Crystal record: W4Mn (I4/m)

The starting structure is a calculated one from the Alexandria database (agm005410446).

Structure relaxed by r2SCAN in our DFT code. Also run on that structure: the hybrid HSE06 (our DFT code). Relaxed separately: PBEsol (our DFT code).

Computing times, on virtual CPUs of a shared AMD EPYC server
Method | k-points | One run
r2SCAN (our DFT code) | 14×14×14 | 2.9 min on 2 CPUs
r2SCAN (VASP) | 14×14×14 | not given
PBEsol (our DFT code) | 14×14×14 | 80 s on 2 CPUs
r2SCAN+rVV10 (our DFT code) | 14×14×14 | 1.7 min on 2 CPUs
HSE06 (our DFT code) | 13×13×13 | 92 s on 16 CPUs
HISS (our DFT code) | 13×13×13 | 95 s on 16 CPUs
PBEsol+DMFT (w2dynamics) | 12×12×12 | not given
One run is the wall time to compute the 5-atom cell from scratch, at fixed geometry with those k-points, plus any analysis of its bands, orbitals and charges, which differs between methods. DMFT's k-points and times are for primitive cells, which can have fewer atoms, and one run covers its bands and all the iterations of its loop.

r2SCAN tends to overstate a metal's moments. The formation energy's elemental references include antiferromagnetic fcc Mn. HSE06 tends to make a metal's bands too wide and its moments too large, so a GGA is often nearer to measurement. Bulk W4Mn was computed with parallel spins. At its relaxed geometry under PBEsol, the lower of two antiparallel starts ends within 15 meV per magnetic atom, so the true order is left open. That test may not hold for r2SCAN, which finds much larger moments.

The crystal is tetragonal (I4/m). Its primitive cell in fractional coordinates:
a, b, c = 5.17, 5.17, 5.17 Å; α, β, γ = 95.33°, 95.33°, 144.52°
Mn 0 0 0
W 0.2009 0.3994 0.6003
W 0.7991 0.6006 0.3997
W 0.6006 0.2009 0.8015
W 0.3994 0.7991 0.1985

At 0 K, PBEsol finds no imaginary vibration at the zone centre. In r2SCAN it is unstable against its elements.

Formation energy (eV/atom): r2SCAN gives 0.136, PBEsol gives 0.106
Spin moment per atom (μB): r2SCAN gives 0.40, HSE06 gives 0.53, PBEsol gives 0.24
Volume per atom (Å³): r2SCAN gives 15.28, PBEsol gives 14.82
Bulk modulus (GPa): PBEsol gives 292

It has no band gap in r2SCAN, and the states at the Fermi level are mainly W d and Mn d. It has none in HSE06 or HISS either. The machine-learned potential SevenNet-0 disagrees on the formation energy, giving −0.119 eV/atom. Dynamical mean-field theory (PBEsol+DMFT in w2dynamics; U = 6 eV and J = 0.76 eV on Mn d) describes the paramagnet at 600 K. Such results depend on U and J. The paramagnet is a metal whose quasiparticles are damped, so its mass enhancement is rough. It has a mass enhancement of 1.9 and unscreened d moments of up to 1.3 μB.